Relaxed structures: HfZrO4

One point defect at a time was put into HfZrO4: O vacancy (next to 2 Zr); Hf-on-Zr antisite; O interstitial. The perfect cell has 48 atoms. Its lattice was held, and the atoms relaxed.

HfZrO4 (P-4m2), relaxed in PBEsol:
{"group": "P-4m2", "cell": {"a": 3.576, "c": 5.172}, "sites": [["Hf", "1a", 0, 0, 0], ["O", "2g", 0, 0.5, 0.1997], ["O", "2g", 0, 0.5, 0.7019], ["Zr", "1c", 0.5, 0.5, 0.5]]}

A neutral O vacancy (next to 2 Zr) in HfZrO4 (P-4m2), 48-atom cell, relaxed in PBEsol:
{"group": "Fmm2", "cell": {"a": 14.303, "b": 14.303, "c": 10.343}, "sites": [["Hf", "8d", 0.1227, 0, 0.8779], ["Hf", "8d", 0.1294, 0, 0.3704], ["Hf", "16e", 0.1241, 0.2498, 0.8758], ["O", "4a", 0, 0, 0.0248], ["O", "4a", 0, 0, 0.2864], ["O", "4a", 0, 0, 0.7674], ["O", "8b", 0.25, 0.25, 0.0241], ["O", "8b", 0.25, 0.25, 0.2763], ["O", "8c", 0, 0.2383, 0.2799], ["O", "8c", 0, 0.2491, 0.027], ["O", "8d", 0.2436, 0, 0.772], ["O", "8d", 0.2498, 0, 0.021], ["O", "16e", 0.1198, 0.1226, 0.4749], ["O", "16e", 0.1222, 0.1302, 0.7261], ["O", "16e", 0.1246, 0.125, 0.9747], ["O", "16e", 0.1282, 0.1203, 0.2244], ["Zr", "8c", 0, 0.1189, 0.6189], ["Zr", "8c", 0, 0.1265, 0.1279], ["Zr", "16e", 0.2473, 0.1249, 0.6257]]}

A neutral O vacancy (next to 2 Zr) in HfZrO4 (P-4m2), 48-atom cell, relaxed in r2SCAN:
{"group": "Fmm2", "cell": {"a": 14.355, "b": 14.355, "c": 10.429}, "sites": [["Hf", "8d", 0.1223, 0, 0.8789], ["Hf", "8d", 0.1299, 0, 0.3694], ["Hf", "16e", 0.124, 0.2498, 0.876], ["O", "4a", 0, 0, 0.0268], ["O", "4a", 0, 0, 0.2885], ["O", "4a", 0, 0, 0.7697], ["O", "8b", 0.25, 0.25, 0.0261], ["O", "8b", 0.25, 0.25, 0.2787], ["O", "8c", 0, 0.2364, 0.2826], ["O", "8c", 0, 0.2493, 0.0287], ["O", "8d", 0.2426, 0, 0.774], ["O", "8d", 0.2496, 0, 0.0227], ["O", "16e", 0.1203, 0.1223, 0.473], ["O", "16e", 0.1218, 0.1313, 0.7242], ["O", "16e", 0.1242, 0.1252, 0.9725], ["O", "16e", 0.1286, 0.1194, 0.2225], ["Zr", "8c", 0, 0.1183, 0.6182], ["Zr", "8c", 0, 0.1268, 0.1283], ["Zr", "16e", 0.2468, 0.1249, 0.6258]]}

A neutral Hf-on-Zr antisite in HfZrO4 (P-4m2), 48-atom cell, relaxed in PBEsol:
{"group": "I-42m", "cell": {"a": 10.114, "c": 10.343}, "sites": [["Hf", "2b", 0, 0, 0.5], ["Hf", "16j", 0.0001, 0.2499, 0.2502], ["O", "8i", 0.1245, 0.1245, 0.65], ["O", "8i", 0.1246, 0.1246, 0.3996], ["O", "8i", 0.1249, 0.1249, 0.8991], ["O", "8i", 0.1253, 0.1253, 0.1503], ["O", "16j", 0.1247, 0.3749, 0.6009], ["O", "16j", 0.1252, 0.3746, 0.8497], ["Zr", "2a", 0, 0, 0], ["Zr", "4c", 0, 0.5, 0], ["Zr", "8i", 0.2499, 0.2499, 0.4998]]}

A neutral Hf-on-Zr antisite in HfZrO4 (P-4m2), 48-atom cell, relaxed in r2SCAN:
{"group": "I-42m", "cell": {"a": 10.15, "c": 10.429}, "sites": [["Hf", "2b", 0, 0, 0.5], ["Hf", "16j", 0, 0.2498, 0.7498], ["O", "8i", 0.1244, 0.1244, 0.4017], ["O", "8i", 0.1245, 0.1245, 0.6522], ["O", "8i", 0.1249, 0.1249, 0.901], ["O", "8i", 0.1253, 0.1253, 0.1526], ["O", "16j", 0.1247, 0.3749, 0.5989], ["O", "16j", 0.1253, 0.3746, 0.8475], ["Zr", "2a", 0, 0, 0], ["Zr", "4c", 0, 0.5, 0], ["Zr", "8i", 0.2498, 0.2498, 0.4998]]}

A neutral O interstitial in HfZrO4 (P-4m2), 48-atom cell, relaxed in PBEsol:
49
Lattice="7.1514 0 5.1717 0 7.1514 5.1717 0 -7.1514 5.1717" pbc="T T T"
O 0.017 -1.366 1.698
O 1.814 0.008 3.649
O 3.583 -1.705 3.984
O 0.065 1.744 3.993
O 0.024 -5.361 4.099
O 0.106 5.311 4.145
O 3.734 1.777 4.209
Hf 0.189 3.466 4.999
Hf 0.043 -3.578 5.144
Hf 0.086 0.026 5.123
Hf 3.575 -0.011 5.142
Hf 7.138 -0.037 5.195
O 1.871 -3.796 6.136
O 1.805 3.795 6.134
O 1.823 0.022 6.226
O 5.27 0.08 6.25
O 3.572 -1.85 6.618
O 7.141 1.737 6.643
O 0.061 1.894 6.628
O 3.692 5.38 6.642
O 0.136 -1.96 6.724
O 3.526 1.955 6.74
O 3.637 -5.862 6.93
Zr 1.797 -5.427 7.648
Zr 1.868 5.447 7.637
Zr 5.347 1.804 7.691
Zr 1.87 -1.775 7.784
Zr 5.372 -1.686 7.823
Zr 1.777 1.764 7.789
O 5.39 -3.557 8.732
O 1.774 3.654 8.745
O 1.892 -3.645 8.753
O 1.735 -0.009 8.765
O 5.356 3.563 8.782
O 5.339 0.105 8.875
O 3.607 -1.752 9.26
O 3.472 1.791 9.338
O 7.086 -1.763 9.358
Hf 3.474 3.694 10.121
Hf 3.638 -3.546 10.316
Hf 3.715 0.031 10.405
O 5.418 -3.588 11.34
O 1.838 -0.023 11.282
O 4.947 2.955 11.347
O 5.756 4.157 11.303
O 5.557 -0.087 11.428
Zr 5.481 -1.809 12.888
Zr 5.434 1.703 13.026
O 5.485 -0.097 14.045
